Relaxed structures: Mg3Cd3SeTe5

In Mg3Cd3SeTe5, one Mg atom in 9 (site 2 of 3) was replaced by Al, Ga or Sb. All runs used one cell of 36 atoms, in which the atoms and the lattice relaxed.

Mg3Cd3SeTe5 (P3m1), relaxed in r2SCAN (VASP):
{"group": "P3m1", "cell": {"a": 4.555, "c": 22.266}, "sites": [["Cd", "1b", "1/3", "2/3", 0.1682], ["Cd", "1b", "1/3", "2/3", 0.822], ["Cd", "1c", "2/3", "1/3", 0.9951], ["Mg", "1b", "1/3", "2/3", 0.505], ["Mg", "1c", "2/3", "1/3", 0.3371], ["Mg", "1c", "2/3", "1/3", 0.6729], ["Se", "1c", "2/3", "1/3", 0.7883], ["Te", "1b", "1/3", "2/3", 0.2956], ["Te", "1b", "1/3", "2/3", 0.6306], ["Te", "1b", "1/3", "2/3", 0.9498], ["Te", "1c", "2/3", "1/3", 0.1225], ["Te", "1c", "2/3", "1/3", 0.4628]]}

Mg3Cd3SeTe5 (P3m1), relaxed in PBEsol (VASP):
{"group": "P3m1", "cell": {"a": 4.526, "c": 22.123}, "sites": [["Cd", "1b", "1/3", "2/3", 0.005], ["Cd", "1c", "2/3", "1/3", 0.177], ["Cd", "1c", "2/3", "1/3", 0.833], ["Mg", "1b", "1/3", "2/3", 0.326], ["Mg", "1b", "1/3", "2/3", 0.6638], ["Mg", "1c", "2/3", "1/3", 0.495], ["Se", "1b", "1/3", "2/3", 0.2099], ["Te", "1b", "1/3", "2/3", 0.5378], ["Te", "1b", "1/3", "2/3", 0.8779], ["Te", "1c", "2/3", "1/3", 0.0496], ["Te", "1c", "2/3", "1/3", 0.369], ["Te", "1c", "2/3", "1/3", 0.706]]}

Al substituting for Mg (site 2 of 3) in Mg3Cd3SeTe5 (P3m1), 1 in 9, relaxed in r2SCAN (VASP):
{"group": "P31m", "cell": {"a": 7.905, "c": 22.2}, "sites": [["Al", "1a", 0, 0, 0.5039], ["Cd", "1a", 0, 0, 0.1669], ["Cd", "1a", 0, 0, 0.8216], ["Cd", "2b", "1/3", "2/3", 0.1686], ["Cd", "2b", "1/3", "2/3", 0.8207], ["Cd", "3c", 0, 0.666, 0.9947], ["Mg", "2b", "1/3", "2/3", 0.5057], ["Mg", "3c", 0, 0.6658, 0.6732], ["Mg", "3c", 0, 0.6682, 0.3367], ["Se", "3c", 0, 0.6677, 0.788], ["Te", "1a", 0, 0, 0.2957], ["Te", "1a", 0, 0, 0.6263], ["Te", "1a", 0, 0, 0.9503], ["Te", "2b", "1/3", "2/3", 0.2976], ["Te", "2b", "1/3", "2/3", 0.6304], ["Te", "2b", "1/3", "2/3", 0.9496], ["Te", "3c", 0, 0.6658, 0.1233], ["Te", "3c", 0, 0.6724, 0.4642]]}

Al substituting for Mg (site 2 of 3) in Mg3Cd3SeTe5 (P3m1), 1 in 9, relaxed in PBEsol (VASP):
{"group": "P31m", "cell": {"a": 7.855, "c": 22.048}, "sites": [["Al", "1a", 0, 0, 0.5037], ["Cd", "1a", 0, 0, 0.1652], ["Cd", "1a", 0, 0, 0.8227], ["Cd", "2b", "1/3", "2/3", 0.1678], ["Cd", "2b", "1/3", "2/3", 0.8216], ["Cd", "3c", 0, 0.6658, 0.9946], ["Mg", "2b", "1/3", "2/3", 0.5057], ["Mg", "3c", 0, 0.6662, 0.6742], ["Mg", "3c", 0, 0.6688, 0.3358], ["Se", "3c", 0, 0.6678, 0.7899], ["Te", "1a", 0, 0, 0.2937], ["Te", "1a", 0, 0, 0.6261], ["Te", "1a", 0, 0, 0.951], ["Te", "2b", "1/3", "2/3", 0.2962], ["Te", "2b", "1/3", "2/3", 0.6308], ["Te", "2b", "1/3", "2/3", 0.95], ["Te", "3c", 0, 0.6653, 0.1228], ["Te", "3c", 0, 0.6738, 0.4638]]}

Ga substituting for Mg (site 2 of 3) in Mg3Cd3SeTe5 (P3m1), 1 in 9, spin-polarized, relaxed in r2SCAN (VASP):
{"group": "P31m", "cell": {"a": 7.895, "c": 22.26}, "sites": [["Cd", "1a", 0, 0, 0.1679], ["Cd", "1a", 0, 0, 0.8208], ["Cd", "2b", "1/3", "2/3", 0.168], ["Cd", "2b", "1/3", "2/3", 0.822], ["Cd", "3c", 0, 0.6673, 0.9948], ["Ga", "1a", 0, 0, 0.505], ["Mg", "2b", "1/3", "2/3", 0.5058], ["Mg", "3c", 0, 0.6655, 0.6735], ["Mg", "3c", 0, 0.6669, 0.3365], ["Se", "3c", 0, 0.6662, 0.7884], ["Te", "1a", 0, 0, 0.2958], ["Te", "1a", 0, 0, 0.6303], ["Te", "1a", 0, 0, 0.9492], ["Te", "2b", "1/3", "2/3", 0.296], ["Te", "2b", "1/3", "2/3", 0.6306], ["Te", "2b", "1/3", "2/3", 0.95], ["Te", "3c", 0, 0.6666, 0.1227], ["Te", "3c", 0, 0.6668, 0.4628]]}

Ga substituting for Mg (site 2 of 3) in Mg3Cd3SeTe5 (P3m1), 1 in 9, spin-polarized, relaxed in PBEsol (VASP):
{"group": "P31m", "cell": {"a": 7.843, "c": 22.113}, "sites": [["Cd", "1a", 0, 0, 0.1663], ["Cd", "1a", 0, 0, 0.8219], ["Cd", "2b", "1/3", "2/3", 0.1672], ["Cd", "2b", "1/3", "2/3", 0.8226], ["Cd", "3c", 0, 0.6669, 0.9948], ["Ga", "1a", 0, 0, 0.5049], ["Mg", "2b", "1/3", "2/3", 0.5058], ["Mg", "3c", 0, 0.666, 0.6745], ["Mg", "3c", 0, 0.6675, 0.3357], ["Se", "3c", 0, 0.6665, 0.7902], ["Te", "1a", 0, 0, 0.2938], ["Te", "1a", 0, 0, 0.6295], ["Te", "1a", 0, 0, 0.95], ["Te", "2b", "1/3", "2/3", 0.2948], ["Te", "2b", "1/3", "2/3", 0.631], ["Te", "2b", "1/3", "2/3", 0.9504], ["Te", "3c", 0, 0.6662, 0.1222], ["Te", "3c", 0, 0.6691, 0.4626]]}

Sb substituting for Mg (site 2 of 3) in Mg3Cd3SeTe5 (P3m1), 1 in 9, spin-polarized, relaxed in r2SCAN (VASP):
{"group": "P31m", "cell": {"a": 7.917, "c": 22.51}, "sites": [["Cd", "1a", 0, 0, 0.1678], ["Cd", "1a", 0, 0, 0.8201], ["Cd", "2b", "1/3", "2/3", 0.1645], ["Cd", "2b", "1/3", "2/3", 0.8255], ["Cd", "3c", 0, 0.6699, 0.9947], ["Mg", "2b", "1/3", "2/3", 0.5043], ["Mg", "3c", 0, 0.6537, 0.6778], ["Mg", "3c", 0, 0.664, 0.332], ["Sb", "1a", 0, 0, 0.517], ["Se", "3c", 0, 0.6621, 0.7912], ["Te", "1a", 0, 0, 0.2945], ["Te", "1a", 0, 0, 0.648], ["Te", "1a", 0, 0, 0.9478], ["Te", "2b", "1/3", "2/3", 0.2912], ["Te", "2b", "1/3", "2/3", 0.6293], ["Te", "2b", "1/3", "2/3", 0.9518], ["Te", "3c", 0, 0.6487, 0.457], ["Te", "3c", 0, 0.6688, 0.1212]]}

Sb substituting for Mg (site 2 of 3) in Mg3Cd3SeTe5 (P3m1), 1 in 9, spin-polarized, relaxed in PBEsol (VASP):
{"group": "P31m", "cell": {"a": 7.856, "c": 22.384}, "sites": [["Cd", "1a", 0, 0, 0.1666], ["Cd", "1a", 0, 0, 0.8205], ["Cd", "2b", "1/3", "2/3", 0.1634], ["Cd", "2b", "1/3", "2/3", 0.8266], ["Cd", "3c", 0, 0.6702, 0.9947], ["Mg", "2b", "1/3", "2/3", 0.5042], ["Mg", "3c", 0, 0.6527, 0.6788], ["Mg", "3c", 0, 0.6643, 0.3311], ["Sb", "1a", 0, 0, 0.5175], ["Se", "3c", 0, 0.6621, 0.7929], ["Te", "1a", 0, 0, 0.2927], ["Te", "1a", 0, 0, 0.6493], ["Te", "1a", 0, 0, 0.9479], ["Te", "2b", "1/3", "2/3", 0.2896], ["Te", "2b", "1/3", "2/3", 0.6293], ["Te", "2b", "1/3", "2/3", 0.9524], ["Te", "3c", 0, 0.6536, 0.4566], ["Te", "3c", 0, 0.6687, 0.1206]]}
